Relaxed structures: Ba2SnBi2

Films of Ba2SnBi2 with (100) faces were cut to different thicknesses. Each has the bulk's composition, and bare surfaces. Indices refer to the conventional cell of the ordered crystal (P4/mbm). The in-plane lattice was held at the bulk's, and all atoms relaxed.

The (100) surface of Ba2SnBi2 (P4/mbm), 8.4 Å film, relaxed in r2SCAN:
10
Lattice="8.5667 0 0 0 5.2213 0 0 0 20.1819" pbc="T T F"
Bi 0.72 2.611 6.715
Ba 6.71 0 6.763
Sn 4.576 2.611 8.19
Ba 1.852 0 8.945
Bi 7.558 2.611 9.188
Bi 3.275 2.611 10.994
Ba 6.136 0 11.237
Sn 0.293 2.611 11.992
Ba 2.427 0 13.419
Bi 5.004 2.611 13.467

The (100) surface of Ba2SnBi2 (P4/mbm), 8.4 Å film, relaxed in PBEsol:
10
Lattice="8.4177 0 0 0 5.1459 0 0 0 20.1819" pbc="T T F"
Ba 6.63 0 6.84
Bi 0.954 2.573 6.877
Sn 4.323 2.573 8.127
Ba 1.723 0 9.129
Bi 7.414 2.573 9.177
Bi 3.205 2.573 11.005
Ba 5.932 0 11.053
Sn 0.114 2.573 12.055
Ba 2.422 0 13.342
Bi 5.163 2.573 13.305

The (100) surface of Ba2SnBi2 (P4/mbm), 12.6 Å film, relaxed in r2SCAN:
15
Lattice="8.5667 0 0 0 5.2213 0 0 0 24.3907" pbc="T T F"
Bi 0.431 2.611 6.635
Ba 6.036 0 6.796
Sn 3.338 2.611 7.543
Bi 7.111 2.611 9.022
Ba 1.235 0 9.127
Bi 3.285 2.611 10.572
Ba 5.967 0 11.208
Sn 0 2.611 12.195
Ba 2.6 0 13.183
Bi 5.281 2.611 13.819
Ba 7.332 0 15.264
Bi 1.456 2.611 15.369
Sn 5.229 2.611 16.848
Ba 2.531 0 17.595
Bi 8.136 2.611 17.755

The (100) surface of Ba2SnBi2 (P4/mbm), 12.6 Å film, relaxed in PBEsol:
15
Lattice="8.4177 0 0 0 5.1459 0 0 0 24.3907" pbc="T T F"
Bi 0.483 2.573 6.729
Ba 6.035 0 6.82
Sn 3.403 2.573 7.66
Bi 6.976 2.573 9.072
Ba 1.245 0 9.195
Bi 3.248 2.573 10.665
Ba 5.839 0 11.18
Sn 0 2.573 12.195
Ba 2.579 0 13.211
Bi 5.17 2.573 13.725
Ba 7.173 0 15.195
Bi 1.442 2.573 15.319
Sn 5.014 2.573 16.731
Ba 2.382 0 17.571
Bi 7.935 2.573 17.662

The (100) surface of Ba2SnBi2 (P4/mbm), 16.8 Å film, relaxed in r2SCAN:
20
Lattice="8.5667 0 0 0 5.2213 0 0 0 28.5996" pbc="T T F"
Bi 0.447 2.611 6.01
Ba 6.721 0 6.309
Ba 2.19 0 7.953
Sn 4.986 2.611 8.149
Bi 8.064 2.611 8.883
Bi 3.052 2.611 10.39
Ba 6.061 0 10.695
Sn 8.141 2.611 12.695
Ba 2.319 0 13.134
Bi 5.135 2.611 13.205
Bi 0.852 2.611 15.394
Ba 6.603 0 15.465
Sn 3.858 2.611 15.904
Ba 1.778 0 17.904
Bi 7.336 2.611 18.21
Bi 3.78 2.611 19.717
Sn 0.703 2.611 20.451
Ba 6.473 0 20.647
Ba 2.438 0 22.291
Bi 4.73 2.611 22.59

The (100) surface of Ba2SnBi2 (P4/mbm), 16.8 Å film, relaxed in PBEsol:
20
Lattice="8.4177 0 0 0 5.1459 0 0 0 28.5996" pbc="T T F"
Bi 0.484 2.573 6.245
Ba 6.628 0 6.56
Ba 2.194 0 8.138
Sn 4.914 2.573 8.345
Bi 7.995 2.573 9.128
Bi 2.92 2.573 10.583
Ba 5.926 0 10.801
Sn 8.002 2.573 12.622
Ba 2.246 0 13.2
Bi 4.988 2.573 13.227
Ba 6.455 0 15.399
Bi 0.779 2.573 15.373
Sn 3.793 2.573 15.978
Ba 1.717 0 17.799
Bi 7.129 2.573 18.016
Bi 3.786 2.573 19.471
Sn 0.705 2.573 20.255
Ba 6.403 0 20.462
Ba 2.419 0 22.04
Bi 4.693 2.573 22.355

The (100) surface of Ba2SnBi2 (P4/mbm), 21.0 Å film, relaxed in r2SCAN:
25
Lattice="8.5667 0 0 0 5.2213 0 0 0 32.8084" pbc="T T F"
Bi 0.712 2.611 5.962
Ba 6.961 0 6.192
Ba 2.396 0 7.881
Sn 5.179 2.611 7.925
Bi 8.13 2.611 8.774
Bi 3.447 2.611 10.355
Ba 6.153 0 10.609
Sn 7.958 2.611 12.566
Ba 2.151 0 12.781
Bi 4.911 2.611 13.302
Ba 6.72 0 15.128
Bi 1.017 2.611 15.148
Sn 4.283 2.611 16.404
Ba 1.847 0 17.68
Bi 7.549 2.611 17.661
Bi 3.656 2.611 19.506
Ba 6.416 0 20.027
Sn 0.609 2.611 20.242
Ba 2.414 0 22.2
Bi 5.12 2.611 22.453
Bi 0.437 2.611 24.035
Ba 6.171 0 24.928
Sn 3.388 2.611 24.884
Ba 1.605 0 26.616
Bi 7.854 2.611 26.847

The (100) surface of Ba2SnBi2 (P4/mbm), 21.0 Å film, relaxed in PBEsol:
25
Lattice="8.4177 0 0 0 5.1459 0 0 0 32.8084" pbc="T T F"
Bi 0.711 2.573 6.211
Ba 6.845 0 6.472
Ba 2.388 0 8.053
Sn 5.117 2.573 8.174
Bi 8.09 2.573 9.069
Bi 3.237 2.573 10.501
Ba 5.999 0 10.755
Sn 7.843 2.573 12.592
Ba 2.1 0 12.87
Bi 4.812 2.573 13.323
Ba 6.613 0 15.133
Bi 1.038 2.573 15.186
Sn 4.209 2.573 16.404
Bi 7.38 2.573 17.623
Ba 1.805 0 17.675
Bi 3.605 2.573 19.486
Ba 6.318 0 19.938
Sn 0.575 2.573 20.217
Ba 2.419 0 22.054
Bi 5.181 2.573 22.308
Bi 0.327 2.573 23.739
Sn 3.301 2.573 24.634
Ba 6.03 0 24.756
Ba 1.572 0 26.337
Bi 7.706 2.573 26.598
